Relaxed structures: TaRu3B

In TaRu3B, every Ta atom was replaced by Ti, V or Zr. Each began in the structure of TaRu3B, and the atoms and the lattice relaxed within its symmetry.

TaRu3B (Pm-3m), relaxed in LDA (GPAW):
{"group": "Pm-3m", "cell": {"a": 3.998}, "sites": [["B", "1b", 0.5, 0.5, 0.5], ["Ru", "3c", 0, 0.5, 0.5], ["Ta", "1a", 0, 0, 0]]}

TaRu3B (Pm-3m), relaxed in r2SCAN+rVV10 (VASP):
{"group": "Pm-3m", "cell": {"a": 4.043}, "sites": [["B", "1b", 0.5, 0.5, 0.5], ["Ru", "3c", 0, 0.5, 0.5], ["Ta", "1a", 0, 0, 0]]}

TaRu3B (Pm-3m), relaxed in MS1 (VASP):
{"group": "Pm-3m", "cell": {"a": 4.032}, "sites": [["B", "1b", 0.5, 0.5, 0.5], ["Ru", "3c", 0, 0.5, 0.5], ["Ta", "1a", 0, 0, 0]]}

TiRu3B (Pm-3m), relaxed in PBEsol (our DFT code):
{"group": "Pm-3m", "cell": {"a": 4.012}, "sites": [["B", "1b", 0.5, 0.5, 0.5], ["Ru", "3c", 0, 0.5, 0.5], ["Ti", "1a", 0, 0, 0]]}

TiRu3B (Pm-3m), relaxed in LDA (GPAW):
{"group": "Pm-3m", "cell": {"a": 3.982}, "sites": [["B", "1b", 0.5, 0.5, 0.5], ["Ru", "3c", 0, 0.5, 0.5], ["Ti", "1a", 0, 0, 0]]}

TiRu3B (Pm-3m), relaxed in r2SCAN+rVV10 (VASP):
{"group": "Pm-3m", "cell": {"a": 4.029}, "sites": [["B", "1b", 0.5, 0.5, 0.5], ["Ru", "3c", 0, 0.5, 0.5], ["Ti", "1a", 0, 0, 0]]}

TiRu3B (Pm-3m), relaxed in MS1 (VASP):
{"group": "Pm-3m", "cell": {"a": 4.026}, "sites": [["B", "1b", 0.5, 0.5, 0.5], ["Ru", "3c", 0, 0.5, 0.5], ["Ti", "1a", 0, 0, 0]]}

VRu3B (Pm-3m), unstable to distortion according to a learned potential, relaxed in PBEsol (our DFT code):
{"group": "Pm-3m", "cell": {"a": 3.976}, "sites": [["B", "1b", 0.5, 0.5, 0.5], ["Ru", "3c", 0, 0.5, 0.5], ["V", "1a", 0, 0, 0]]}

VRu3B (Pm-3m), unstable to distortion according to a learned potential, relaxed in LDA (GPAW):
{"group": "Pm-3m", "cell": {"a": 3.948}, "sites": [["B", "1b", 0.5, 0.5, 0.5], ["Ru", "3c", 0, 0.5, 0.5], ["V", "1a", 0, 0, 0]]}

VRu3B (Pm-3m), unstable to distortion according to a learned potential, relaxed in r2SCAN+rVV10 (VASP):
{"group": "Pm-3m", "cell": {"a": 3.993}, "sites": [["B", "1b", 0.5, 0.5, 0.5], ["Ru", "3c", 0, 0.5, 0.5], ["V", "1a", 0, 0, 0]]}

VRu3B (Pm-3m), unstable to distortion according to a learned potential, relaxed in MS1 (VASP):
{"group": "Pm-3m", "cell": {"a": 3.984}, "sites": [["B", "1b", 0.5, 0.5, 0.5], ["Ru", "3c", 0, 0.5, 0.5], ["V", "1a", 0, 0, 0]]}

ZrRu3B (Pm-3m), relaxed in PBEsol (our DFT code):
{"group": "Pm-3m", "cell": {"a": 4.081}, "sites": [["B", "1b", 0.5, 0.5, 0.5], ["Ru", "3c", 0, 0.5, 0.5], ["Zr", "1a", 0, 0, 0]]}

ZrRu3B (Pm-3m), relaxed in LDA (GPAW):
{"group": "Pm-3m", "cell": {"a": 4.051}, "sites": [["B", "1b", 0.5, 0.5, 0.5], ["Ru", "3c", 0, 0.5, 0.5], ["Zr", "1a", 0, 0, 0]]}

ZrRu3B (Pm-3m), relaxed in r2SCAN+rVV10 (VASP):
{"group": "Pm-3m", "cell": {"a": 4.101}, "sites": [["B", "1b", 0.5, 0.5, 0.5], ["Ru", "3c", 0, 0.5, 0.5], ["Zr", "1a", 0, 0, 0]]}

ZrRu3B (Pm-3m), relaxed in MS1 (VASP):
{"group": "Pm-3m", "cell": {"a": 4.097}, "sites": [["B", "1b", 0.5, 0.5, 0.5], ["Ru", "3c", 0, 0.5, 0.5], ["Zr", "1a", 0, 0, 0]]}

ZrRu3B (Pm-3m), held on the lattice of TaRu3B, relaxed in r2SCAN (our DFT code):
{"group": "Pm-3m", "cell": {"a": 4.042}, "sites": [["B", "1b", 0.5, 0.5, 0.5], ["Ru", "3c", 0, 0.5, 0.5], ["Zr", "1a", 0, 0, 0]]}

ZrRu3B (Pm-3m), held on the lattice of TaRu3B, relaxed in PBEsol (our DFT code):
{"group": "Pm-3m", "cell": {"a": 4.026}, "sites": [["B", "1b", 0.5, 0.5, 0.5], ["Ru", "3c", 0, 0.5, 0.5], ["Zr", "1a", 0, 0, 0]]}

ZrRu3B (Pm-3m), held on the lattice of TaRu3B, relaxed in LDA (GPAW):
{"group": "Pm-3m", "cell": {"a": 3.998}, "sites": [["B", "1b", 0.5, 0.5, 0.5], ["Ru", "3c", 0, 0.5, 0.5], ["Zr", "1a", 0, 0, 0]]}

ZrRu3B (Pm-3m), held on the lattice of TaRu3B, relaxed in r2SCAN+rVV10 (VASP):
{"group": "Pm-3m", "cell": {"a": 4.043}, "sites": [["B", "1b", 0.5, 0.5, 0.5], ["Ru", "3c", 0, 0.5, 0.5], ["Zr", "1a", 0, 0, 0]]}

ZrRu3B (Pm-3m), held on the lattice of TaRu3B, relaxed in MS1 (VASP):
{"group": "Pm-3m", "cell": {"a": 4.032}, "sites": [["B", "1b", 0.5, 0.5, 0.5], ["Ru", "3c", 0, 0.5, 0.5], ["Zr", "1a", 0, 0, 0]]}
